Orthorhombic Pb4SSe2Te from first principles

The starting structure is that of Pb2SSe (P4/mmm), with half of the S replaced by Te in one ordered arrangement.

Method
Structure relaxed by PBEsol in the program VASP. Relaxed separately: the machine-learned potential PET-OMat-S, LAK (VASP) and PBE (GPAW).

Computing times, on virtual CPUs of a shared server
Method | k-points | One run
PBEsol (VASP) | 6×4×3 | not given
PBE (GPAW) | 6×4×3 | 2.2 min on 2 CPUs
LAK (VASP) | 6×4×3 | not given
HSE06 (PySCF) | 3×2×2 | not given
PET-OMat-S | n/a | under 1 s on 1 CPU
One run is the wall time to compute the 8-atom cell from scratch, at fixed geometry with those k-points, plus any analysis of its bands, orbitals and charges, which differs between methods.

Spin-orbit coupling is left out of the properties listed below, though the crystal holds Pb and Te. The formation energy's elemental references include the S8 molecule.

Properties
Property | PBEsol | PET-OMat-S | LAK | PBE
Band gap (eV) | 0.00 | n/a | 0.86 | 0.17
Formation energy (eV/atom) | −0.480 | −0.507 | −0.655 | −0.497
Volume per atom (Å³) | 28.96 | 30.62 | 32.04 | 30.52
Bulk modulus (GPa) | n/a | 44 | n/a | n/a
Harmonic-mean hole mass (m_e) | n/a | n/a | 0.16 | n/a

It has no band gap in PBEsol.

Stability
The polar vibrations of monochalcogenides of Ge, Sn or Pb are sensitive to the pseudopotential, the basis and, with a narrow gap or none, the k-mesh. Under one functional, two programs can differ on them by tens of cm⁻¹, and even on whether the cell is stable, so a difference between methods needn't come from the functional. At 0 K, PBEsol finds it unstable, with imaginary vibration at the zone centre (down to 49i cm⁻¹).

Structure
The crystal is orthorhombic (Pmmm). Its primitive cell in fractional coordinates:
a, b, c = 4.323, 6.179, 8.671 Å; α, β, γ = 90°, 90°, 90°
S 0 0.5 0.5
Se 0.5 0 0.2515
Se 0.5 0 0.7485
Te 0 0.5 0
Pb 0 0 0
Pb 0.5 0.5 0.2705
Pb 0 0 0.5
Pb 0.5 0.5 0.7295